Computed properties of ZrCu2Sb (P63/mmc)

ZrCu2Sb was derived from ZrNi2Sb (P63/mmc) by replacing Ni by Cu.

How was it computed?
Structure relaxed by r2SCAN in a DFT program. Relaxed separately: the hybrid HSE06, PBEsol and the machine-learned potential PET-OMat-S.

Computing times, on virtual CPUs of a shared AMD EPYC server
Method | k-points | One run
r2SCAN | 10×10×5 | 48 s on 1 CPU
PBEsol | 10×10×5 | 27 s on 1 CPU
r2SCAN+rVV10 | 10×10×5 | 32 s on 1 CPU
HSE06 | 8×8×4 | 44 s on 6 CPUs
HSE12 | 8×8×4 | 58 s on 6 CPUs
PET-OMat-S | n/a | under 1 s on 1 CPU
One run is the wall time to compute the 8-atom cell from scratch, at fixed geometry with those k-points, plus any analysis of its bands, orbitals and charges, which differs between methods.

A machine-learned potential finds that this structure, once disturbed, distorts and gains at least 52 meV per atom. HSE06 tends to make a metal's bands too wide and its moments too large, so a GGA is often nearer to measurement. The density of states is a broadened average over interpolated bands, and can be 20% or more from the value at the Fermi level itself.

Where are the atoms?
The crystal is hexagonal (P63/mmc). Its primitive cell in extended XYZ format, in Å:
8
Lattice="4.3619 0 0 -2.1809 3.7775 0 0 0 8.3249" pbc="T T T"
Cu 2.181 1.259 3.318
Cu 0 2.518 7.481
Cu 2.181 1.259 0.844
Cu 0 2.518 5.007
Zr 2.181 1.259 6.244
Zr 0 2.518 2.081
Sb 0 0 0
Sb 0 0 4.162

What does the calculation predict?
Property | Method and value
Formation energy (eV/atom) | r2SCAN gives −0.197, HSE06 gives −0.218, PBEsol gives −0.208, PET-OMat-S gives −0.169
Volume per atom (Å³) | r2SCAN gives 17.15, HSE06 gives 17.20, PBEsol gives 16.77, PET-OMat-S gives 17.52
Density of states at E_F (states/eV per atom) | r2SCAN gives 0.55, HSE06 gives 0.46, PBEsol gives 0.56
Highest phonon at Γ (cm⁻¹) | PBEsol gives 197, PET-OMat-S gives 200

It has no band gap in r2SCAN, and the states at the Fermi level are mainly Zr d. It has none in HSE06 or HSE12 either.

What is known of its stability?
At 0 K, r2SCAN finds it unstable against strain.